Trigonal Fe2PtNi from first principles

Fe2PtNi was derived from Co2PtNi (R3m; itself made from Co by substitution) by replacing Co by Fe.

Structure relaxed by PBEsol in the program VASP. Relaxed separately: the machine-learned potential MACE-MPA-0.

Computing times, on virtual CPUs of a shared server
Method | k-points | One run
PBEsol (VASP) | 15×15×15 | 2.7 min on 8 CPUs
MACE-MPA-0 | n/a | under 1 s on 1 CPU
One run is the wall time to compute the 4-atom cell from scratch, at fixed geometry with those k-points, plus any analysis of its bands, orbitals and charges, which differs between methods.

A machine-learned potential finds that this structure, once disturbed, distorts and gains at least 19 meV per atom. The density of states is a broadened average over interpolated bands, and can be 20% or more from the value at the Fermi level itself. In a related crystal, the spin moment per atom still moved on a denser k-mesh. The Fermi velocity is from interpolated bands, which at times puts it 10 to 20% too low. Bulk Fe2PtNi was computed with parallel spins. At its relaxed geometry under PBEsol, one antiparallel start ends about 85 meV per magnetic atom higher, and no other order was tried.

data_Fe2PtNi
_symmetry_space_group_name_H-M 'R3m'
_symmetry_Int_Tables_number 160
_cell_length_a 2.618
_cell_length_b 2.618
_cell_length_c 24.983
_cell_angle_alpha 90
_cell_angle_beta 90
_cell_angle_gamma 120
loop_
_atom_site_label
_atom_site_fract_x
_atom_site_fract_y
_atom_site_fract_z
Fe1 0 0 0.003
Fe2 0 0 0.7521
Ni1 0 0 0.495
Pt1 0 0 0.2498

At 0 K, MACE-MPA-0 finds no imaginary vibration in a supercell of 64 atoms. In PBEsol it is unstable against its elements.

Property | PBEsol | MACE-MPA-0
Formation energy (eV/atom) | 0.026 | −0.015
Spin moment per atom (μB) | 1.57 | n/a
Volume per atom (Å³) | 12.36 | 13.03
Bulk modulus (GPa) | n/a | 171
Density of states at E_F (states/eV per atom) | 1.03 | n/a
Mean Fermi velocity (10⁵ m/s) | 2.8 | n/a

It has no band gap in PBEsol, and the states at the Fermi level are mainly Fe d and Ni d.